Tetragonal Ga3N2Bi from first principles

Ga3N2Bi was modelled from Ga3P2Bi (I-4m2; itself made from GaP by substitution) by replacing P by N.

PBE: plane-wave DFT (VASP), gave the structure
PET-OMAD-S: machine-learned potential, relaxed for itself

Computing times, on virtual CPUs of a shared server
Method | k-points | One run
PBE (VASP) | 10×10×10 | 4.4 min on 1 CPU
PET-OMAD-S | n/a | under 1 s on 1 CPU
One run is the wall time to compute the 6-atom cell from scratch, at fixed geometry with those k-points, plus any analysis of its bands, orbitals and charges, which differs between methods.

The cell's proportions changed by 47% as it relaxed. A machine-learned potential finds that this structure, once disturbed, distorts and gains at least 34 meV per atom. The density of states is a broadened average over interpolated bands, and can be 20% or more from the value at the Fermi level itself.

Tetragonal, I-4m2 (No. 119), with a = 3.232 Å, c = 20.217 Å
N 4f (1/2, 0, 0.0558)
Ga 2a (0, 0, 0), 4e (0, 0, 0.3858)
Bi 2c (0, 1/2, 1/4)

At 0 K, PET-OMAD-S finds it unstable, with imaginary vibration in a supercell of 24 atoms (down to 80i cm⁻¹).

Property | PBE | PET-OMAD-S
Formation energy (eV/atom) | −0.054 | −0.158
Volume per atom (Å³) | 17.60 | 16.81
Bulk modulus (GPa) | n/a | 87
Density of states at E_F (states/eV per atom) | 0.33 | n/a

It has no band gap in PBE, and the states at the Fermi level are mainly Ga p, Bi p and N p.